Crystal record: HfPt2Se4Te2 (Cm)

This crystal was derived from ZrPt2Se4Te2 (Cm; itself made from PtSe2 by substitution) by replacing Zr by Hf.

Method
r2SCAN+D3(BJ): meta-GGA DFT (VASP), gave the structure
HSE06+D3(BJ): hybrid DFT (VASP), at the r2SCAN+D3(BJ) geometry
rev-vdW-DF2: plane-wave DFT (VASP), relaxed for itself
BEEF-vdW: plane-wave DFT (VASP), relaxed for itself

Computing times, on virtual CPUs of a shared AMD EPYC server
Method | k-points | One run
r2SCAN+D3(BJ) (VASP) | 8×5×8 | not given
r2SCAN+D3(BJ) (GPAW) | 8×5×8 | 17 min on 8 CPUs
rev-vdW-DF2 (VASP) | 8×5×8 | not given
BEEF-vdW (VASP) | 8×5×8 | not given
HSE06+D3(BJ) (VASP) | 5×3×5 | not given
One run is the wall time to compute the 9-atom cell from scratch, at fixed geometry with those k-points, plus any analysis of its bands, orbitals and charges, which differs between methods.

Spin-orbit coupling is left out of the properties listed below, though the crystal holds Pt and Te. BEEF-vdW is a GGA with nonlocal correlation for dispersion forces, fitted with surface chemistry in mind. BEEF-vdW typically makes a semiconductor's gap 0.9 eV too narrow. The density of states is a broadened average over interpolated bands, and can be 20% or more from the value at the Fermi level itself.

Structure
data_HfPt2Se4Te2
_symmetry_space_group_name_H-M 'Cm'
_symmetry_Int_Tables_number 8
_cell_length_a 19.091
_cell_length_b 3.804
_cell_length_c 6.043
_cell_angle_alpha 90
_cell_angle_beta 90.94
_cell_angle_gamma 90
loop_
_atom_site_label
_atom_site_fract_x
_atom_site_fract_y
_atom_site_fract_z
Se1 0.447 0 0.7905
Se2 0.5515 0 0.2426
Se3 0.7828 0 0.7839
Se4 0.1081 0 0.6986
Hf1 0.6524 0 0.962
Te1 0.8957 0 0.2502
Te2 0.2202 0 0.2611
Pt1 0.0067 0 0.9955
Pt2 0.3356 0 0.0156

Properties
Method | Band gap (eV) | Formation energy (eV/atom) | Volume per atom (Å³) | Density of states at E_F (states/eV per atom)
r2SCAN+D3(BJ) | 0.12 | −0.707 | 24.38 | n/a
HSE06+D3(BJ) | 0.46 | n/a | n/a | n/a
rev-vdW-DF2 | 0.00 | −0.600 | 24.16 | 0.23
BEEF-vdW | 0.00 | −0.582 | 26.79 | 0.21